Relaxed structures: Ti2HfCN2

Films of Ti2HfCN2 with (010) faces were cut to different thicknesses. Each has the bulk's composition, and bare surfaces. Indices refer to the conventional cell of the ordered crystal (Imm2). The in-plane lattice was held at the bulk's, and all atoms relaxed.

The (010) surface of Ti2HfCN2 (Imm2), 4.3 Å film, relaxed in PBEsol:
12
Lattice="9.2538 0 0 0 3.0801 0 0 0 15.1675" pbc="T T F"
C 6.25 0 6.409
N 2.986 0 6.473
Hf 4.627 1.54 6.469
N 0.03 0 6.58
Ti 7.734 1.54 6.638
Ti 1.507 1.54 6.674
Ti 3.107 0 8.529
Ti 6.134 0 8.494
N 4.656 1.54 8.587
Hf 0.001 0 8.698
N 7.613 1.54 8.695
C 1.623 1.54 8.759

The (010) surface of Ti2HfCN2 (Imm2), 6.5 Å film, relaxed in PBEsol:
18
Lattice="9.2538 0 0 0 3.0801 0 0 0 17.335" pbc="T T F"
N 0.038 0 6.465
N 3 0 6.476
C 6.243 0 6.453
Ti 1.525 1.54 6.634
Hf 4.621 1.54 6.573
Ti 7.714 1.54 6.637
Ti 3.06 0 8.668
Ti 6.188 0 8.668
Hf 9.247 0 8.668
C 1.593 1.54 8.668
N 4.635 1.54 8.668
N 7.652 1.54 8.668
Ti 1.525 1.54 10.701
Ti 7.714 1.54 10.698
Hf 4.621 1.54 10.762
N 0.038 0 10.87
N 3 0 10.859
C 6.243 0 10.882

The (010) surface of Ti2HfCN2 (Imm2), 8.7 Å film, relaxed in PBEsol:
24
Lattice="9.2538 0 0 0 3.0801 0 0 0 19.5025" pbc="T T F"
C 6.25 0 6.445
N 0.031 0 6.522
N 2.997 0 6.497
Hf 4.625 1.54 6.534
Ti 7.719 1.54 6.65
Ti 1.521 1.54 6.67
N 4.633 1.54 8.573
N 7.66 1.54 8.637
Hf 0.002 0 8.744
Ti 3.041 0 8.709
Ti 6.198 0 8.685
C 1.592 1.54 8.673
C 6.219 0 10.83
Ti 1.572 1.54 10.817
Hf 4.629 1.54 10.759
Ti 7.668 1.54 10.794
N 0.006 0 10.929
N 3.033 0 10.865
Ti 6.148 0 12.832
Ti 3.092 0 12.853
Hf 9.252 0 12.969
N 4.658 1.54 12.981
N 7.624 1.54 13.006
C 1.623 1.54 13.058
